Crystal record: CoNb2O6 (P42/mnm)

CoNb2O6 was derived from CoSb2O6 (P42/mnm) by replacing Sb by Nb.

Method
We optimised the atoms and lattice with plane-wave PBEsol in VASP, keeping the symmetry. We then ran PBE+U (GPAW; U = 3.3 eV on Co 3d) on the result. For comparison we relaxed it with the machine-learned potential MACE-MPA-0.

Computing times, on virtual CPUs of a shared server
Method | k-points | One run
PBEsol (VASP) | 6×6×3 | not given
PBE+U (GPAW) | 6×6×3 | 3.6 min on 6 CPUs
rSCAN (VASP) | 6×6×3 | not given
MACE-MPA-0 | n/a | 2.2 s on 1 CPU
One run is the wall time to compute the 18-atom cell from scratch, at fixed geometry with those k-points, plus any analysis of its bands, orbitals and charges, which differs between methods.

A machine-learned potential finds that this structure, once disturbed, distorts and gains at least 8 meV per atom. In PBE+U, the conduction edge lies off the points of symmetry and was only roughly located, which at times puts the electron mass 10% or more off. Bulk CoNb2O6 was computed with parallel spins. At its relaxed geometry under PBEsol, one antiparallel start ends within 15 meV per magnetic atom, so the true order is left open.

Structure
Tetragonal, P42/mnm (No. 136), with a = 4.745 Å, c = 8.935 Å
O 8j (0.295, 0.295, 0.329), 4f (0.307, 0.307, 0)
Co 2a (0, 0, 0)
Nb 4e (0, 0, 0.330)

Properties
Property | Method and value
Band gap (eV) | PBEsol gives 0.05, PBE+U gives 1.90
Formation energy (eV/atom) | PBEsol gives −2.306
Spin moment per atom (μB) | PBEsol gives 0.33, PBE+U gives 0.33
Volume per atom (Å³) | PBEsol gives 11.18, MACE-MPA-0 gives 11.92
Harmonic-mean electron mass (m_e) | PBE+U gives 1.803

The PBEsol gap is so narrow that the bands may be crossed or inverted. Local-orbital PBE in the program CP2K disagrees on the harmonic-mean electron mass, giving 2.843 m_e.

Experiment
The measured lattice constant a is 4.726 Å (Lehmann et al., 1980), while PBEsol gives 4.745 Å.

Stability
At 0 K, MACE-MPA-0 finds it unstable, with imaginary vibration at the zone centre (down to 117i cm⁻¹).